Computed properties of Y2CoIn2 (C2/m)

This crystal was built from Y2CoGa2 (C2/m) by replacing Ga by In.

Method
We optimised the atoms and lattice with plane-wave PBEsol in VASP, keeping the symmetry. For comparison we relaxed it with the machine-learned potential PET-OMat-S.

Computing times, on virtual CPUs of a shared Intel Xeon server
Method | k-points | One run
PBEsol (VASP) | 9×9×4 | 1.8 min on 16 CPUs
PET-OMat-S | n/a | under 1 s on 1 CPU
One run is the wall time to compute the 10-atom cell from scratch, at fixed geometry with those k-points, plus any analysis of its bands, orbitals and charges, which differs between methods.

The cell's proportions changed by 40% as it relaxed. The properties listed below are for a state with no moment on Co. The density of states is a broadened average over interpolated bands, and can be 20% or more from the value at the Fermi level itself.

Structure
data_Y2CoIn2
_symmetry_space_group_name_H-M 'C2/m'
_symmetry_Int_Tables_number 12
_cell_length_a 11.525
_cell_length_b 3.637
_cell_length_c 11.491
_cell_angle_alpha 90
_cell_angle_beta 110.34
_cell_angle_gamma 90
loop_
_atom_site_label
_atom_site_fract_x
_atom_site_fract_y
_atom_site_fract_z
Co1 0.6673 0 0.3045
In1 0.3206 0 0.4398
In2 0.4566 0 0.1048
Y1 0.0032 0 0.3359
Y2 0.1937 0 0.1372

Properties
Property | Method and value
Formation energy (eV/atom) | PBEsol gives −0.416, PET-OMat-S gives −0.386
Volume per atom (Å³) | PBEsol gives 22.58, PET-OMat-S gives 23.77
Bulk modulus (GPa) | PET-OMat-S gives 59
Density of states within 0.4 eV of E_F (states/eV per atom) | PBEsol gives 0.72

It has no band gap in PBEsol.

Stability
At 0 K, PET-OMat-S finds no imaginary vibration in a supercell of 40 atoms.